Relaxed structures: Ta3W2Mo4

In Ta3W2Mo4, one Ta atom in 12 (14-fold site) was replaced by Ti, Mn or Hf. All runs used one cell of 36 atoms, in which the atoms and the lattice relaxed.

Ti substituting for Ta (14-fold site) in Ta3W2Mo4 (P-3m1), 1 in 12, relaxed in r2SCAN:
{"group": "P3m1", "cell": {"a": 9.024, "c": 8.311}, "sites": [["Mo", "1a", 0, 0, 0.1103], ["Mo", "1b", "1/3", "2/3", 0.8893], ["Mo", "1c", "2/3", "1/3", 0.3345], ["Mo", "1c", "2/3", "1/3", 0.6657], ["Mo", "3d", 0.1667, 0.3334, 0.6653], ["Mo", "3d", 0.1672, 0.3344, 0.335], ["Mo", "3d", 0.3336, 0.1668, 0.8899], ["Mo", "3d", 0.5, 0, 0.1106], ["Ta", "1a", 0, 0, 0.4376], ["Ta", "1c", "2/3", "1/3", 0.9994], ["Ta", "3d", 0.0012, 0.5006, 0.4386], ["Ta", "3d", 0.1667, 0.3335, 0.9997], ["Ta", "3d", 0.3337, 0.1669, 0.5618], ["Ti", "1b", "1/3", "2/3", 0.5638], ["W", "1a", 0, 0, 0.781], ["W", "1b", "1/3", "2/3", 0.2181], ["W", "3d", 0.0016, 0.5008, 0.7805], ["W", "3d", 0.3336, 0.1668, 0.2187]]}

Ti substituting for Ta (14-fold site) in Ta3W2Mo4 (P-3m1), 1 in 12, relaxed in PBEsol:
{"group": "P3m1", "cell": {"a": 8.969, "c": 8.261}, "sites": [["Mo", "1a", 0, 0, 0.1112], ["Mo", "1b", "1/3", "2/3", 0.3339], ["Mo", "1b", "1/3", "2/3", 0.6657], ["Mo", "1c", "2/3", "1/3", 0.8896], ["Mo", "3d", 0.0003, 0.5001, 0.1103], ["Mo", "3d", "1/6", 0.3333, 0.8893], ["Mo", "3d", 0.3323, 0.1662, 0.6654], ["Mo", "3d", 0.3328, 0.1664, 0.3345], ["Ta", "1b", "1/3", "2/3", 0.0004], ["Ta", "1c", "2/3", "1/3", 0.5618], ["Ta", "3d", 0.0003, 0.5002, 0.4387], ["Ta", "3d", 0.1659, 0.3319, 0.5609], ["Ta", "3d", 0.3332, 0.1666, 0.0003], ["Ti", "1a", 0, 0, 0.4369], ["W", "1a", 0, 0, 0.7814], ["W", "1c", "2/3", "1/3", 0.2193], ["W", "3d", 0.0002, 0.5001, 0.7811], ["W", "3d", 0.1659, 0.3318, 0.2196]]}

Ti substituting for Ta (14-fold site) in Ta3W2Mo4 (P-3m1), 1 in 12, relaxed in HSE06:
{"group": "P3m1", "cell": {"a": 8.999, "c": 8.295}, "sites": [["Mo", "1a", 0, 0, 0.1106], ["Mo", "1b", "1/3", "2/3", 0.3348], ["Mo", "1b", "1/3", "2/3", 0.6653], ["Mo", "1c", "2/3", "1/3", 0.8899], ["Mo", "3d", 0.0003, 0.5002, 0.1099], ["Mo", "3d", 0.1666, 0.3333, 0.8896], ["Mo", "3d", 0.3322, 0.1661, 0.6642], ["Mo", "3d", 0.3333, 0.1666, 0.3353], ["Ta", "1b", "1/3", "2/3", 0.0007], ["Ta", "1c", "2/3", "1/3", 0.5636], ["Ta", "3d", 0.0005, 0.5002, 0.437], ["Ta", "3d", 0.1661, 0.3322, 0.5626], ["Ta", "3d", 0.3332, 0.1666, 0.0003], ["Ti", "1a", 0, 0, 0.4346], ["W", "1a", 0, 0, 0.7825], ["W", "1c", "2/3", "1/3", 0.2182], ["W", "3d", 0.0003, 0.5002, 0.7821], ["W", "3d", 0.1657, 0.3314, 0.2189]]}

Mn substituting for Ta (14-fold site) in Ta3W2Mo4 (P-3m1), 1 in 12, relaxed in r2SCAN:
{"group": "P3m1", "cell": {"a": 9.003, "c": 8.297}, "sites": [["Mn", "1a", 0, 0, 0.4418], ["Mo", "1a", 0, 0, 0.1183], ["Mo", "1b", "1/3", "2/3", 0.3367], ["Mo", "1b", "1/3", "2/3", 0.6647], ["Mo", "1c", "2/3", "1/3", 0.8894], ["Mo", "3d", 0.1657, 0.3314, 0.8899], ["Mo", "3d", 0.328, 0.164, 0.3365], ["Mo", "3d", 0.332, 0.166, 0.6643], ["Mo", "3d", 0.5003, 0.0005, 0.1109], ["Ta", "1b", "1/3", "2/3", 0.0003], ["Ta", "1c", "2/3", "1/3", 0.5604], ["Ta", "3d", 0.0001, 0.5, 0.4379], ["Ta", "3d", 0.1624, 0.3248, 0.5587], ["Ta", "3d", 0.332, 0.166, 0.9999], ["W", "1a", 0, 0, 0.7781], ["W", "1c", "2/3", "1/3", 0.2175], ["W", "3d", 0.0013, 0.5006, 0.7797], ["W", "3d", 0.1658, 0.3317, 0.2197]]}

Mn substituting for Ta (14-fold site) in Ta3W2Mo4 (P-3m1), 1 in 12, relaxed in PBEsol:
{"group": "P3m1", "cell": {"a": 8.944, "c": 8.255}, "sites": [["Mn", "1c", "2/3", "1/3", 0.5583], ["Mo", "1a", 0, 0, 0.1108], ["Mo", "1b", "1/3", "2/3", 0.3348], ["Mo", "1b", "1/3", "2/3", 0.6639], ["Mo", "1c", "2/3", "1/3", 0.8822], ["Mo", "3d", 0.1664, 0.3328, 0.889], ["Mo", "3d", 0.3349, 0.1675, 0.3355], ["Mo", "3d", 0.3384, 0.1692, 0.6639], ["Mo", "3d", 0.5009, 0.0019, 0.1103], ["Ta", "1a", 0, 0, 0.44], ["Ta", "1b", "1/3", "2/3", 0.9996], ["Ta", "3d", 0.1667, 0.3335, 0.5616], ["Ta", "3d", 0.3346, 0.1673, 0.0001], ["Ta", "3d", 0.504, 0.0079, 0.4415], ["W", "1a", 0, 0, 0.7822], ["W", "1c", "2/3", "1/3", 0.2216], ["W", "3d", 0.1673, 0.3347, 0.2203], ["W", "3d", 0.501, 0.0019, 0.7801]]}

Mn substituting for Ta (14-fold site) in Ta3W2Mo4 (P-3m1), 1 in 12, relaxed in HSE06:
{"group": "P3m1", "cell": {"a": 8.978, "c": 8.279}, "sites": [["Mn", "1b", "1/3", "2/3", 0.5583], ["Mo", "1a", 0, 0, 0.1104], ["Mo", "1b", "1/3", "2/3", 0.8806], ["Mo", "1c", "2/3", "1/3", 0.3356], ["Mo", "1c", "2/3", "1/3", 0.6626], ["Mo", "3d", 0.002, 0.501, 0.11], ["Mo", "3d", 0.1671, 0.3343, 0.3358], ["Mo", "3d", 0.1697, 0.3395, 0.6628], ["Mo", "3d", 0.3327, 0.1664, 0.889], ["Ta", "1a", 0, 0, 0.4385], ["Ta", "1c", "2/3", "1/3", 0.9995], ["Ta", "3d", 0.0094, 0.5047, 0.4405], ["Ta", "3d", 0.1675, 0.3351, 0.0002], ["Ta", "3d", 0.3332, 0.1666, 0.5634], ["W", "1a", 0, 0, 0.7838], ["W", "1b", "1/3", "2/3", 0.2228], ["W", "3d", 0.0014, 0.5007, 0.781], ["W", "3d", 0.3348, 0.1674, 0.2198]]}

Hf substituting for Ta (14-fold site) in Ta3W2Mo4 (P-3m1), 1 in 12, relaxed in r2SCAN:
{"group": "P3m1", "cell": {"a": 9.044, "c": 8.332}, "sites": [["Hf", "1b", "1/3", "2/3", 0.563], ["Mo", "1a", 0, 0, 0.1101], ["Mo", "1b", "1/3", "2/3", 0.8932], ["Mo", "1c", "2/3", "1/3", 0.334], ["Mo", "1c", "2/3", "1/3", 0.6664], ["Mo", "3d", 0.1648, 0.3296, 0.6667], ["Mo", "3d", 0.1666, 0.3332, 0.334], ["Mo", "3d", 0.3339, 0.167, 0.8904], ["Mo", "3d", 0.5003, 0.0006, 0.1104], ["Ta", "1a", 0, 0, 0.4369], ["Ta", "1c", "2/3", "1/3", 0.9997], ["Ta", "3d", 0.1664, 0.3327, 0.9998], ["Ta", "3d", 0.3336, 0.1668, 0.5618], ["Ta", "3d", 0.5014, 0.0028, 0.4371], ["W", "1a", 0, 0, 0.7808], ["W", "1b", "1/3", "2/3", 0.2154], ["W", "3d", 0.3331, 0.1665, 0.2181], ["W", "3d", 0.5001, 0.0002, 0.7818]]}

Hf substituting for Ta (14-fold site) in Ta3W2Mo4 (P-3m1), 1 in 12, relaxed in PBEsol:
{"group": "P3m1", "cell": {"a": 8.99, "c": 8.28}, "sites": [["Hf", "1b", "1/3", "2/3", 0.5624], ["Mo", "1a", 0, 0, 0.1103], ["Mo", "1b", "1/3", "2/3", 0.8926], ["Mo", "1c", "2/3", "1/3", 0.3338], ["Mo", "1c", "2/3", "1/3", 0.6665], ["Mo", "3d", 0.165, 0.3301, 0.6669], ["Mo", "3d", 0.1665, 0.3331, 0.3336], ["Mo", "3d", 0.3338, 0.1669, 0.8901], ["Mo", "3d", 0.5003, 0.0006, 0.1106], ["Ta", "1a", 0, 0, 0.4376], ["Ta", "1c", "2/3", "1/3", 0.9998], ["Ta", "3d", 0.1664, 0.3328, 0.9998], ["Ta", "3d", 0.3335, 0.1667, 0.5613], ["Ta", "3d", 0.5012, 0.0025, 0.4377], ["W", "1a", 0, 0, 0.7807], ["W", "1b", "1/3", "2/3", 0.216], ["W", "3d", 0.3331, 0.1665, 0.2183], ["W", "3d", 0.5002, 0.0003, 0.7817]]}

Hf substituting for Ta (14-fold site) in Ta3W2Mo4 (P-3m1), 1 in 12, relaxed in HSE06:
{"group": "P3m1", "cell": {"a": 9.018, "c": 8.32}, "sites": [["Hf", "1a", 0, 0, 0.4357], ["Mo", "1a", 0, 0, 0.1062], ["Mo", "1b", "1/3", "2/3", 0.334], ["Mo", "1b", "1/3", "2/3", 0.6659], ["Mo", "1c", "2/3", "1/3", 0.8901], ["Mo", "3d", 0.0007, 0.5004, 0.1094], ["Mo", "3d", 0.167, 0.334, 0.8897], ["Mo", "3d", 0.3334, 0.1667, 0.6653], ["Mo", "3d", 0.3375, 0.1688, 0.3337], ["Ta", "1b", "1/3", "2/3", 0.0004], ["Ta", "1c", "2/3", "1/3", 0.5645], ["Ta", "3d", 0.0004, 0.5002, 0.4369], ["Ta", "3d", 0.1682, 0.3364, 0.5643], ["Ta", "3d", 0.334, 0.167, 0.0002], ["W", "1a", 0, 0, 0.7855], ["W", "1c", "2/3", "1/3", 0.2185], ["W", "3d", 0.1667, 0.3333, 0.2173], ["W", "3d", 0.5001, 0.0003, 0.7828]]}
